Relaxed structures: Ga3P2As

One point defect at a time was put into Ga3P2As: As-on-P antisite (site 1 of 2); As-on-Ga antisite (site 2 of 3); Cu interstitial. The perfect cell has 36 atoms. Its lattice was held, and the atoms relaxed.

Ga3P2As (Cc), relaxed in r2SCAN:
{"group": "Cc", "cell": {"a": 6.761, "b": 11.713, "c": 6.76, "beta": 109.44}, "sites": [["As", "4a", 0.125, 0.0843, 0.1247], ["Ga", "4a", 0.2418, 0.417, 0.4966], ["Ga", "4a", 0.2528, 0.2546, 0.9974], ["Ga", "4a", 0.2555, 0.0881, 0.5062], ["P", "4a", 0.1248, 0.2518, 0.6252], ["P", "4a", 0.1251, 0.417, 0.125]]}

Ga3P2As (Cc), relaxed in r2SCAN+D3(BJ):
{"group": "Cc", "cell": {"a": 6.73, "b": 11.659, "c": 6.729, "beta": 109.44}, "sites": [["As", "4a", 0.1249, 0.0843, 0.1246], ["Ga", "4a", 0.2417, 0.417, 0.4965], ["Ga", "4a", 0.2529, 0.2546, 0.9974], ["Ga", "4a", 0.2555, 0.0881, 0.5062], ["P", "4a", 0.1248, 0.2518, 0.6252], ["P", "4a", 0.1252, 0.417, 0.125]]}

A neutral As-on-P antisite (site 1 of 2) in Ga3P2As (Cc), 36-atom cell, relaxed in r2SCAN:
36
Lattice="1.1289 -5.8565 6.3748 1.1289 5.8565 6.3748 -9.0126 0 6.3716" pbc="T T T"
Ga 0.533 2.876 3.194
As 0.56 -4.875 5.594
P -6.191 -0.964 5.56
P 0.559 -0.964 5.592
As -2.815 0.988 5.58
P 0.555 2.908 5.562
Ga -3.963 -1.032 6.33
Ga -0.587 4.822 6.344
Ga -0.589 -2.874 6.392
Ga -7.275 0.971 6.392
Ga -0.517 0.977 6.405
As -7.319 -2.909 8.759
P -0.563 -2.908 8.76
As -3.933 -0.985 8.76
P -7.322 0.983 8.76
P -0.575 0.968 8.771
P -3.936 2.947 8.767
As -0.571 4.87 8.773
Ga -1.708 -4.826 9.522
Ga -5.088 1.027 9.514
Ga 1.642 0.983 9.544
Ga -5.037 -2.984 9.599
Ga -1.642 -0.974 9.584
Ga -8.426 -0.925 9.603
Ga -1.713 2.874 9.585
Ga -5.015 4.889 9.573
As -5.062 0.98 11.939
P -5.055 -2.948 11.964
P -1.687 -0.973 11.953
P -1.685 2.908 11.951
Ga -6.217 -1.029 12.706
Ga -6.221 2.983 12.699
Ga -2.831 -2.875 12.775
Ga -2.763 0.973 12.766
As -6.191 -0.997 15.137
P -2.801 0.968 15.133

A neutral As-on-P antisite (site 1 of 2) in Ga3P2As (Cc), 36-atom cell, relaxed in PBEsol:
36
Lattice="1.1269 -5.8444 6.3616 1.1269 5.8444 6.3616 -8.9931 0 6.3577" pbc="T T T"
Ga 0.53 2.868 3.187
P -6.178 -0.961 5.547
P 0.554 2.9 5.549
As 0.559 -4.865 5.584
P 0.558 -0.961 5.583
As -2.809 0.987 5.568
Ga -3.955 -1.033 6.314
Ga -0.585 4.809 6.329
Ga -0.589 -2.866 6.378
Ga -7.257 0.968 6.38
Ga -0.514 0.974 6.393
As -7.303 -2.9 8.74
P -0.561 -2.899 8.741
As -3.923 -0.984 8.741
P -7.306 0.982 8.741
P -3.927 2.944 8.748
P -0.574 0.966 8.752
As -0.569 4.859 8.755
Ga -1.703 -4.813 9.5
Ga -5.077 1.027 9.491
Ga 1.638 0.982 9.524
Ga -5.025 -2.98 9.581
Ga -1.637 -0.971 9.565
Ga -8.407 -0.92 9.585
Ga -1.71 2.866 9.566
Ga -5.003 4.88 9.553
P -5.043 -2.944 11.94
P -1.683 -0.971 11.928
As -5.051 0.978 11.913
P -1.68 2.9 11.926
Ga -2.825 -2.866 12.749
Ga -6.203 -1.03 12.677
Ga -2.755 0.97 12.74
Ga -6.209 2.98 12.669
As -6.177 -0.997 15.105
P -2.792 0.966 15.101

A neutral As-on-P antisite (site 1 of 2) in Ga3P2As (Cc), 36-atom cell, relaxed in r2SCAN+D3(BJ):
36
Lattice="1.1237 -5.8296 6.3456 1.1237 5.8296 6.3456 -8.9712 0 6.3424" pbc="T T T"
Ga 0.53 2.861 3.178
P -6.164 -0.959 5.534
P 0.552 2.893 5.535
As 0.558 -4.852 5.569
P 0.557 -0.959 5.567
As -2.801 0.985 5.553
Ga -3.946 -1.03 6.299
Ga -0.583 4.799 6.314
Ga -0.588 -2.859 6.361
Ga -7.241 0.965 6.364
Ga -0.512 0.971 6.378
As -7.285 -2.893 8.718
P -0.562 -2.893 8.719
As -3.916 -0.983 8.719
P -7.289 0.978 8.72
P -0.571 0.965 8.732
P -3.918 2.936 8.73
As -0.567 4.845 8.734
Ga -1.7 -4.804 9.476
Ga -1.635 -0.968 9.54
Ga -5.065 1.022 9.468
Ga 1.635 0.981 9.5
Ga -1.705 2.859 9.544
Ga -4.992 4.869 9.53
Ga -5.016 -2.972 9.555
Ga -8.386 -0.92 9.561
P -5.033 -2.936 11.909
P -1.679 -0.969 11.897
As -5.039 0.977 11.884
P -1.677 2.893 11.897
Ga -6.188 -1.025 12.647
Ga -6.194 2.971 12.64
Ga -2.82 -2.86 12.718
Ga -2.75 0.969 12.708
As -6.162 -0.993 15.069
P -2.788 0.966 15.062

A neutral As-on-Ga antisite (site 2 of 3) in Ga3P2As (Cc), 36-atom cell, relaxed in r2SCAN:
36
Lattice="1.1289 -5.8565 6.3748 1.1289 5.8565 6.3748 -9.0126 0 6.3716" pbc="T T T"
As -1.687 -0.981 2.393
Ga 0.52 2.874 3.217
P 0.56 -0.976 5.586
As -2.814 0.989 5.585
P 0.564 2.904 5.583
Ga -3.963 -1.039 6.311
Ga -0.583 4.826 6.337
Ga -0.589 -2.879 6.394
Ga -7.288 0.964 6.376
Ga -0.513 0.97 6.396
As -3.891 -1.09 8.731
P -7.451 0.957 8.724
P -3.854 3.086 8.703
P -3.933 -4.874 8.777
P -7.326 -2.906 8.771
P -0.561 -2.906 8.764
P -0.56 0.976 8.75
Ga -1.705 -4.822 9.532
Ga 1.664 1.027 9.511
As -5.093 1.052 9.509
Ga -5.105 -3.003 9.585
Ga -8.419 -0.988 9.595
Ga -1.615 -0.966 9.574
Ga -1.687 2.884 9.568
Ga -5.016 4.91 9.58
P -1.678 -0.959 11.931
As 1.685 0.987 11.938
P -1.682 2.903 11.937
P -5.069 4.879 11.948
P -5.064 -2.956 11.953
As -5.07 0.969 12.085
Ga -2.826 -2.855 12.736
Ga -6.233 -1.064 12.735
Ga -2.741 0.972 12.789
Ga -6.23 2.993 12.781
As -6.196 -1.001 15.159

A neutral As-on-Ga antisite (site 2 of 3) in Ga3P2As (Cc), 36-atom cell, relaxed in PBEsol:
36
Lattice="1.1269 -5.8444 6.3616 1.1269 5.8444 6.3616 -8.9931 0 6.3577" pbc="T T T"
As -1.684 -0.98 2.39
Ga 0.52 2.869 3.211
P 0.559 -0.973 5.574
As -2.806 0.986 5.573
P 0.563 2.897 5.571
Ga -3.955 -1.039 6.295
Ga -0.582 4.813 6.324
Ga -0.588 -2.87 6.382
Ga -7.269 0.963 6.363
Ga -0.509 0.968 6.384
P -0.558 -2.898 8.745
As -3.883 -1.085 8.714
P -7.428 0.958 8.706
P -0.559 0.973 8.733
P -3.852 3.072 8.689
P -3.926 -4.866 8.757
P -7.31 -2.899 8.75
Ga -1.702 -4.809 9.509
Ga 1.661 1.029 9.49
As -5.081 1.052 9.487
Ga -5.096 -2.999 9.563
Ga -8.397 -0.985 9.575
Ga -1.609 -0.964 9.557
Ga -1.685 2.872 9.551
Ga -5.006 4.9 9.561
P -5.052 -2.951 11.925
P -1.675 -0.959 11.91
As 1.683 0.985 11.915
P -1.676 2.895 11.914
P -5.058 4.87 11.922
As -5.058 0.97 12.054
Ga -2.822 -2.851 12.711
Ga -6.219 -1.064 12.703
Ga -2.732 0.97 12.763
Ga -6.218 2.99 12.752
As -6.182 -0.996 15.125

A neutral As-on-Ga antisite (site 2 of 3) in Ga3P2As (Cc), 36-atom cell, relaxed in r2SCAN+D3(BJ):
36
Lattice="1.1237 -5.8296 6.3456 1.1237 5.8296 6.3456 -8.9712 0 6.3424" pbc="T T T"
As -1.678 -0.977 2.383
Ga 0.518 2.861 3.203
P 0.557 -0.972 5.561
As -2.801 0.984 5.559
P 0.562 2.89 5.558
Ga -3.945 -1.034 6.282
Ga -7.254 0.959 6.347
Ga -0.58 4.803 6.309
Ga -0.587 -2.866 6.366
Ga -0.511 0.965 6.366
P -3.916 -4.851 8.736
P -7.293 -2.893 8.73
P -0.558 -2.892 8.724
As -3.874 -1.084 8.692
P -7.417 0.952 8.684
P -0.558 0.972 8.71
P -3.835 3.074 8.662
Ga -1.697 -4.799 9.488
Ga -5.083 -2.989 9.541
Ga -1.608 -0.96 9.53
As -5.069 1.05 9.465
Ga 1.657 1.022 9.467
Ga -1.679 2.869 9.525
Ga -4.994 4.888 9.536
Ga -8.379 -0.984 9.552
P -5.041 -2.943 11.898
P -1.67 -0.954 11.876
As 1.677 0.983 11.884
P -1.674 2.889 11.882
P -5.047 4.856 11.892
As -5.047 0.964 12.029
Ga -2.813 -2.842 12.677
Ga -6.205 -1.061 12.675
Ga -2.729 0.968 12.73
Ga -6.202 2.979 12.721
As -6.168 -0.997 15.089

A neutral Cu interstitial in Ga3P2As (Cc), 36-atom cell, relaxed in r2SCAN:
37
Lattice="1.1289 -5.8565 6.3748 1.1289 5.8565 6.3748 -9.0126 0 6.3716" pbc="T T T"
Ga 0.543 2.877 3.2
Cu -1.655 -1.08 4.878
As 0.576 -4.872 5.566
P -6.207 -0.969 5.58
P 0.595 -0.965 5.58
As -2.839 1.025 5.59
P 0.577 2.908 5.562
Ga -3.992 -1.036 6.35
Ga -0.565 -2.912 6.42
Ga -7.267 0.975 6.392
Ga -0.499 0.996 6.406
As -0.561 4.879 8.728
P -7.314 -2.911 8.753
P -0.557 -2.896 8.778
As -3.944 -0.984 8.772
P -7.315 0.987 8.753
P -0.561 0.969 8.767
P -3.959 2.963 8.766
Ga -1.726 -4.803 9.508
Ga -5.09 1.038 9.518
Ga 1.671 1.04 9.514
Ga -5.093 -2.982 9.573
Ga -8.364 -0.964 9.554
Ga -1.646 -0.966 9.578
Ga -1.735 2.854 9.555
Ga -5.028 4.89 9.595
P -5.068 -2.952 11.94
P -1.695 -0.971 11.941
As -5.072 0.995 11.946
P -1.711 2.878 11.957
Ga 0.546 -1.036 12.643
Ga -6.166 -1.033 12.72
Ga -2.872 -2.816 12.782
Ga -2.79 0.925 12.788
Ga -6.216 2.985 12.762
As -6.193 -0.982 15.146
P -2.827 0.967 15.146

A neutral Cu interstitial in Ga3P2As (Cc), 36-atom cell, relaxed in PBEsol:
37
Lattice="1.1269 -5.8444 6.3616 1.1269 5.8444 6.3616 -8.9931 0 6.3577" pbc="T T T"
Ga 0.541 2.87 3.192
Cu -1.646 -1.071 4.851
P 0.578 2.895 5.549
As 0.577 -4.861 5.553
P -6.195 -0.969 5.569
P 0.598 -0.965 5.573
As -2.835 1.023 5.581
Ga -3.985 -1.037 6.336
Ga -0.566 -2.903 6.408
Ga -7.251 0.969 6.382
Ga -0.499 0.988 6.394
P -7.299 -2.902 8.736
P -7.301 0.985 8.736
P -0.559 0.968 8.75
As -0.558 4.871 8.7
P -0.555 -2.888 8.761
As -3.935 -0.981 8.756
P -3.948 2.959 8.751
Ga -1.72 -4.793 9.488
Ga -8.349 -0.962 9.539
Ga -5.081 1.037 9.494
Ga 1.667 1.041 9.49
Ga -1.728 2.851 9.537
Ga -5.084 -2.976 9.551
Ga -1.64 -0.962 9.558
Ga -5.016 4.881 9.578
P -5.056 -2.952 11.913
P -1.689 -0.969 11.914
As -5.061 0.993 11.92
P -1.705 2.87 11.932
Ga 0.548 -1.038 12.603
Ga -6.147 -1.035 12.694
Ga -6.205 2.981 12.738
Ga -2.872 -2.806 12.762
Ga -2.786 0.923 12.765
As -6.179 -0.98 15.117
P -2.819 0.966 15.116

A neutral Cu interstitial in Ga3P2As (Cc), 36-atom cell, relaxed in r2SCAN+D3(BJ):
37
Lattice="1.1237 -5.8296 6.3456 1.1237 5.8296 6.3456 -8.9712 0 6.3424" pbc="T T T"
Ga 0.54 2.863 3.185
Cu -1.652 -1.07 4.852
As 0.574 -4.85 5.541
P 0.575 2.892 5.537
P -6.178 -0.965 5.554
P 0.594 -0.961 5.556
As -2.829 1.026 5.567
Ga -3.972 -1.031 6.32
Ga -0.563 -2.899 6.391
Ga -7.233 0.969 6.364
Ga -0.497 0.99 6.377
P -7.28 -2.897 8.713
P -0.555 -2.883 8.737
As -3.926 -0.979 8.731
P -7.282 0.983 8.713
P -0.558 0.964 8.726
P -3.94 2.95 8.727
As -0.558 4.856 8.683
Ga -1.718 -4.78 9.464
Ga -5.07 -2.968 9.529
Ga -8.326 -0.96 9.51
Ga -1.638 -0.962 9.533
Ga -5.066 1.033 9.473
Ga 1.663 1.035 9.47
Ga -1.727 2.84 9.511
Ga -5.005 4.868 9.552
P -5.045 -2.94 11.885
P -1.687 -0.967 11.885
As -5.049 0.99 11.892
P -1.704 2.86 11.903
Ga 0.544 -1.032 12.582
Ga -2.861 -2.798 12.726
Ga -6.137 -1.028 12.662
Ga -2.778 0.918 12.731
Ga -6.187 2.972 12.705
As -6.165 -0.978 15.078
P -2.814 0.963 15.077
